Mn2Fe2Ni7Pt5 (I-42m)

Mn2Fe2Ni7Pt5 was modelled from MnFeNi6 (P4/mmm; itself made from Ni3Fe by substitution) by replacing 41.7% of the Ni by Pt in an ordered pattern.

The geometry is from PBE (VASP, 500 eV cutoff) under symmetry constraints. Values from the machine-learned potential PET-OMat-S follow a separate relaxation.

Computing times, on virtual CPUs of a shared server
Method | k-points | One run
PBE (VASP) | 6×6×6 | 4.8 min on 16 CPUs
PET-OMat-S | n/a | under 1 s on 1 CPU
One run is the wall time to compute the 16-atom cell from scratch, at fixed geometry with those k-points, plus any analysis of its bands, orbitals and charges, which differs between methods.

The density of states is a broadened average over interpolated bands, and can be 20% or more from the value at the Fermi level itself. The formation energy's elemental references include antiferromagnetic fcc Mn. The spins were started parallel, and another order may lie lower.

The crystal is tetragonal (I-42m). Its primitive cell in POSCAR format:
Mn2Fe2Ni7Pt5
1.0
-3.7236 3.7236 0
-3.7236 -3.7236 0
3.7236 0 7.477
Mn Fe Pt Ni
2 2 5 7
Direct
0 0 0
0.5 0.5 0
0.25 0.25 0.5
0.75 0.75 0.5
0.6268 0.1268 0.7412
0.1144 0.6144 0.7412
0.5 0 0
0.8856 0.8732 0.2588
0.3732 0.3856 0.2588
0.121 0.1193 0.7403
0.6193 0.621 0.7403
0 0.5 0
0.3807 0.8807 0.2597
0.879 0.379 0.2597
0.2511 0.7511 0.5022
0.7489 0.2489 0.4978

At 0 K, PET-OMat-S finds no imaginary vibration in a supercell of 64 atoms. Its PBE energy of mixing from MnFeNi6 and MnFePt6 in the P4/mmm structure is −43 meV/atom.

Formation energy (eV/atom): PBE gives −0.222, PET-OMat-S gives −0.224
Spin moment per atom (μB): PBE gives 1.23
Volume per atom (Å³): PBE gives 12.96, PET-OMat-S gives 12.87
Bulk modulus (GPa): PET-OMat-S gives 169
Density of states within 0.4 eV of E_F (states/eV per atom): PBE gives 0.79

It has no band gap in PBE, and the states at the Fermi level are mainly Ni d and Pt d.